HfNbCu2Si4 (P4mm)

HfNbCu2Si4 was built from TiNbCu2Si4 (P4mm) by replacing Ti by Hf.

The geometry is from r2SCAN (500 eV cutoff) under symmetry constraints. Values from PBEsol and the machine-learned potential PET-OMAD-S follow a separate relaxation.

Computing times, on virtual CPUs of a shared AMD EPYC server
Method | k-points | One run
r2SCAN | 11×11×5 | 63 s on 1 CPU
PBEsol | 11×11×5 | 48 s on 1 CPU
r2SCAN+SOC | 11×11×5 | 87 s on 2 CPUs
HSE06 | 9×9×4 | 57 s on 6 CPUs
PET-OMAD-S | n/a | under 1 s on 1 CPU
One run is the wall time to compute the 8-atom cell from scratch, at fixed geometry with those k-points, plus any analysis of its bands, orbitals and charges, which differs between methods.

The resistivity is only the part that phonons cause in a perfect, ordered crystal, by the Boltzmann equation with harmonic phonons and no thermal expansion. In tests, half of 74 compounds measured 1.1 to 2 times r2SCAN's value, or 1.2 to 2.1 times PBEsol's, in part from their defects. A quarter measured more, carbides often several times as much, and a few about a third less than was computed. Spin-orbit coupling is left out, and can matter with Hf: in tests with Ta, W, Re, Ir and Pt, leaving it out put the resistivity 4 to 36% low. The mean over directions is the inverse of the mean conductivity, and is near a polycrystal's value.

The crystal is tetragonal (P4mm). Its primitive cell in fractional coordinates:
a, b, c = 3.613, 3.613, 8.886 Å; α, β, γ = 90°, 90°, 90°
Si 0 0 0.5516
Si 0.5 0.5 0.9043
Si 0.5 0 0.2366
Si 0 0.5 0.2366
Hf 0 0 0.9995
Cu 0.5 0 0.7283
Cu 0 0.5 0.7283
Nb 0.5 0.5 0.4606

At 0 K, r2SCAN finds no imaginary vibration in a supercell of 256 atoms.

Property | r2SCAN | PBEsol | PET-OMAD-S
Formation energy (eV/atom) | −0.465 | −0.540 | −0.528
Volume per atom (Å³) | 14.50 | 14.27 | 14.30
Resistivity from phonons at 300 K (mean over directions), in μΩ cm | 20.0 | 20.3 | n/a
Bulk modulus (GPa) | n/a | 162 | 145

It has no band gap in r2SCAN, and the states at the Fermi level are mainly Si p, Nb d and Hf d. It has none in HSE06 either.